Relaxed structures: Zr4InGeN2

Films of Zr4InGeN2 with (11-20) faces were cut to different thicknesses. Each has the bulk's composition, and bare surfaces. Indices refer to the conventional cell of the ordered crystal (P-6m2). The in-plane lattice was held at the bulk's, and all atoms relaxed.

Zr4InGeN2 (P-6m2), relaxed in PBEsol:
{"group": "P-6m2", "cell": {"a": 3.251, "c": 14.203}, "sites": [["Ge", "1b", 0, 0, 0.5], ["In", "1e", "2/3", "1/3", 0], ["N", "2h", "1/3", "2/3", 0.2601], ["Zr", "2g", 0, 0, 0.1737], ["Zr", "2i", "2/3", "1/3", 0.3492]]}

The (11-20) surface of Zr4InGeN2 (P-6m2), 4.9 Å film, relaxed in r2SCAN:
24
Lattice="14.1551 0 0 0 5.7132 0 0 0 16.2516" pbc="T T F"
In 0 2.597 6.496
Zr 4.748 2.955 6.534
Zr 9.407 2.955 6.534
Zr 2.564 0.802 6.576
Zr 11.591 0.802 6.576
N 3.724 4.786 6.61
N 10.431 4.786 6.61
Ge 7.078 1.439 6.73
N 3.694 1.866 8.126
N 10.461 1.866 8.126
Zr 2.404 3.807 8.126
Ge 7.078 3.758 8.126
Zr 11.751 3.807 8.126
In 0 5.584 8.126
Zr 5.066 5.672 8.126
Zr 9.089 5.672 8.126
Ge 7.078 1.439 9.522
N 3.724 4.786 9.642
N 10.431 4.786 9.642
Zr 2.564 0.802 9.676
Zr 11.591 0.802 9.676
Zr 4.748 2.955 9.718
Zr 9.407 2.955 9.718
In 0 2.597 9.756

The (11-20) surface of Zr4InGeN2 (P-6m2), 4.9 Å film, relaxed in PBEsol:
24
Lattice="14.2034 0 0 0 5.6315 0 0 0 16.2516" pbc="T T F"
In 0 2.585 6.508
Zr 2.556 0.791 6.596
Zr 11.648 0.791 6.596
Zr 4.772 2.911 6.572
Zr 9.431 2.911 6.572
N 3.715 4.708 6.612
N 10.489 4.708 6.612
Ge 7.102 1.384 6.76
N 3.685 1.845 8.126
N 10.518 1.845 8.126
Zr 2.414 3.736 8.126
Ge 7.102 3.741 8.126
Zr 11.789 3.736 8.126
In 0 5.494 8.126
Zr 5.036 5.617 8.126
Zr 9.167 5.617 8.126
Ge 7.102 1.384 9.491
N 3.715 4.708 9.64
N 10.489 4.708 9.64
Zr 2.556 0.791 9.655
Zr 11.648 0.791 9.655
In 0 2.585 9.744
Zr 4.772 2.911 9.679
Zr 9.431 2.911 9.679

The (11-20) surface of Zr4InGeN2 (P-6m2), 6.5 Å film, relaxed in r2SCAN:
32
Lattice="14.1551 0 0 0 5.7132 0 0 0 17.8773" pbc="T T F"
Ge 7.078 1.396 6.287
Zr 4.836 2.969 6.429
Zr 9.319 2.969 6.429
Zr 2.617 0.789 6.546
Zr 11.538 0.789 6.546
N 3.782 4.792 6.639
N 10.373 4.792 6.639
In 0 2.604 6.715
Ge 7.078 3.662 7.841
Zr 5.153 0.063 8.049
Zr 9.002 0.063 8.049
In 0 5.521 7.973
N 3.841 1.937 8.065
N 10.314 1.937 8.065
Zr 2.556 3.806 8.193
Zr 11.599 3.806 8.193
Zr 2.556 0.95 9.685
Zr 11.599 0.95 9.685
Zr 5.153 2.919 9.828
Zr 9.002 2.919 9.828
N 3.841 4.794 9.812
N 10.314 4.794 9.812
In 0 2.664 9.904
Ge 7.078 0.806 10.037
N 3.782 1.936 11.239
N 10.373 1.936 11.239
In 0 5.46 11.163
Zr 2.617 3.646 11.331
Zr 11.538 3.646 11.331
Zr 4.836 0.112 11.449
Zr 9.319 0.112 11.449
Ge 7.078 4.252 11.59

The (11-20) surface of Zr4InGeN2 (P-6m2), 6.5 Å film, relaxed in PBEsol:
32
Lattice="14.2034 0 0 0 5.6315 0 0 0 17.8773" pbc="T T F"
Ge 7.102 1.335 6.395
Zr 4.863 2.924 6.482
Zr 9.34 2.924 6.482
Zr 2.621 0.794 6.577
Zr 11.583 0.794 6.577
N 3.77 4.721 6.644
N 10.434 4.721 6.644
In 0 2.586 6.712
Ge 7.102 3.662 7.872
In 0 5.452 7.986
Zr 5.114 0.048 8.084
Zr 9.089 0.048 8.084
N 3.824 1.902 8.085
N 10.379 1.902 8.085
Zr 2.551 3.743 8.187
Zr 11.652 3.743 8.187
Zr 2.551 0.927 9.69
Zr 11.652 0.927 9.69
Zr 5.114 2.864 9.793
Zr 9.089 2.864 9.793
N 3.824 4.717 9.792
N 10.379 4.717 9.792
In 0 2.637 9.891
Ge 7.102 0.846 10.005
N 3.77 1.905 11.234
N 10.434 1.905 11.234
In 0 5.402 11.165
Zr 2.621 3.61 11.3
Zr 11.583 3.61 11.3
Zr 4.863 0.108 11.395
Zr 9.34 0.108 11.395
Ge 7.102 4.151 11.483

The (11-20) surface of Zr4InGeN2 (P-6m2), 8.1 Å film, relaxed in r2SCAN:
40
Lattice="14.1551 0 0 0 5.7132 0 0 0 19.5031" pbc="T T F"
Zr 2.579 0.812 6.541
Zr 11.577 0.812 6.541
Zr 4.802 2.961 6.462
Zr 9.353 2.961 6.462
Ge 7.078 1.416 6.605
In 0 2.673 6.562
N 3.72 4.778 6.606
N 10.435 4.778 6.606
Ge 7.078 3.769 7.853
In 0 5.594 7.996
N 3.74 1.89 8.08
N 10.416 1.89 8.08
Zr 2.477 3.784 8.109
Zr 11.678 3.784 8.109
Zr 5.065 5.712 8.058
Zr 9.09 5.712 8.058
Zr 2.534 0.925 9.752
Zr 11.621 0.925 9.752
Ge 7.078 1.033 9.752
In 0 2.82 9.752
Zr 4.968 2.848 9.752
Zr 9.187 2.848 9.752
N 3.783 4.772 9.752
N 10.372 4.772 9.752
N 3.74 1.89 11.423
N 10.416 1.89 11.423
Zr 2.477 3.784 11.394
Zr 11.678 3.784 11.394
Zr 5.065 5.712 11.445
Zr 9.09 5.712 11.445
In 0 5.594 11.507
Ge 7.078 3.769 11.65
Ge 7.078 1.416 12.899
In 0 2.673 12.941
N 3.72 4.778 12.897
N 10.435 4.778 12.897
Zr 2.579 0.812 12.962
Zr 11.577 0.812 12.962
Zr 4.802 2.961 13.042
Zr 9.353 2.961 13.042

The (11-20) surface of Zr4InGeN2 (P-6m2), 8.1 Å film, relaxed in PBEsol:
40
Lattice="14.2034 0 0 0 5.6315 0 0 0 19.5031" pbc="T T F"
Zr 4.838 2.916 6.537
Zr 9.366 2.916 6.537
Zr 2.581 0.804 6.568
Zr 11.623 0.804 6.568
In 0 2.661 6.558
N 3.718 4.702 6.624
N 10.486 4.702 6.624
Ge 7.102 1.325 6.69
Ge 7.102 3.736 7.935
In 0 5.527 8.006
Zr 5.026 0.008 8.098
Zr 9.178 0.008 8.098
N 3.721 1.866 8.099
N 10.483 1.866 8.099
Zr 2.468 3.723 8.113
Zr 11.736 3.723 8.113
Zr 2.521 0.915 9.752
Zr 11.683 0.915 9.752
Ge 7.102 1.043 9.752
In 0 2.789 9.752
Zr 4.944 2.815 9.752
Zr 9.26 2.815 9.752
N 3.736 4.691 9.752
N 10.467 4.691 9.752
Zr 5.026 0.008 11.405
Zr 9.178 0.008 11.405
N 3.721 1.866 11.404
N 10.483 1.866 11.404
Zr 2.468 3.723 11.39
Zr 11.736 3.723 11.39
In 0 5.527 11.497
Ge 7.102 3.736 11.568
Ge 7.102 1.325 12.813
Zr 2.581 0.804 12.935
Zr 11.623 0.804 12.935
In 0 2.661 12.945
N 3.718 4.702 12.879
N 10.486 4.702 12.879
Zr 4.838 2.916 12.966
Zr 9.366 2.916 12.966
